Relaxed structures: Sr2ZrNbO6

In Sr2ZrNbO6, every Zr atom was replaced by Sn, Hf or Pb. Each began in the structure of Sr2ZrNbO6, and the atoms and the lattice relaxed within its symmetry.

Sr2ZrNbO6 (P4/mmm), unstable to distortion according to a learned potential, relaxed in r2SCAN+rVV10:
{"group": "P4/mmm", "cell": {"a": 4.081, "c": 8.177}, "sites": [["Nb", "1a", 0, 0, 0], ["O", "2e", 0, 0.5, 0.5], ["O", "2f", 0, 0.5, 0], ["O", "2g", 0, 0, 0.245], ["Sr", "2h", 0.5, 0.5, 0.2479], ["Zr", "1b", 0, 0, 0.5]]}

Sr2SnNbO6 (P4/mmm), unstable to distortion according to a learned potential, relaxed in r2SCAN:
{"group": "P4/mmm", "cell": {"a": 4.048, "c": 8.162}, "sites": [["Nb", "1a", 0, 0, 0], ["O", "2e", 0, 0.5, 0.5], ["O", "2f", 0, 0.5, 0], ["O", "2g", 0, 0, 0.2492], ["Sn", "1b", 0, 0, 0.5], ["Sr", "2h", 0.5, 0.5, 0.2502]]}

Sr2SnNbO6 (P4/mmm), unstable to distortion according to a learned potential, relaxed in r2SCAN+rVV10:
{"group": "P4/mmm", "cell": {"a": 4.036, "c": 8.139}, "sites": [["Nb", "1a", 0, 0, 0], ["O", "2e", 0, 0.5, 0.5], ["O", "2f", 0, 0.5, 0], ["O", "2g", 0, 0, 0.2496], ["Sn", "1b", 0, 0, 0.5], ["Sr", "2h", 0.5, 0.5, 0.2501]]}

Sr2HfNbO6 (P4/mmm), unstable to distortion according to a learned potential, relaxed in r2SCAN:
{"group": "P4/mmm", "cell": {"a": 4.075, "c": 8.174}, "sites": [["Hf", "1b", 0, 0, 0.5], ["Nb", "1a", 0, 0, 0], ["O", "2e", 0, 0.5, 0.5], ["O", "2f", 0, 0.5, 0], ["O", "2g", 0, 0, 0.247], ["Sr", "2h", 0.5, 0.5, 0.2482]]}

Sr2HfNbO6 (P4/mmm), unstable to distortion according to a learned potential, relaxed in r2SCAN+rVV10:
{"group": "P4/mmm", "cell": {"a": 4.064, "c": 8.153}, "sites": [["Hf", "1b", 0, 0, 0.5], ["Nb", "1a", 0, 0, 0], ["O", "2e", 0, 0.5, 0.5], ["O", "2f", 0, 0.5, 0], ["O", "2g", 0, 0, 0.2471], ["Sr", "2h", 0.5, 0.5, 0.2484]]}

Sr2PbNbO6 (P4/mmm), unstable to distortion according to a learned potential, relaxed in r2SCAN:
{"group": "P4/mmm", "cell": {"a": 4.176, "c": 8.453}, "sites": [["Nb", "1a", 0, 0, 0], ["O", "2e", 0, 0.5, 0.5], ["O", "2f", 0, 0.5, 0], ["O", "2g", 0, 0, 0.2272], ["Pb", "1b", 0, 0, 0.5], ["Sr", "2h", 0.5, 0.5, 0.2521]]}

Sr2PbNbO6 (P4/mmm), unstable to distortion according to a learned potential, relaxed in r2SCAN+rVV10:
{"group": "P4/mmm", "cell": {"a": 4.164, "c": 8.42}, "sites": [["Nb", "1a", 0, 0, 0], ["O", "2e", 0, 0.5, 0.5], ["O", "2f", 0, 0.5, 0], ["O", "2g", 0, 0, 0.2279], ["Pb", "1b", 0, 0, 0.5], ["Sr", "2h", 0.5, 0.5, 0.2523]]}
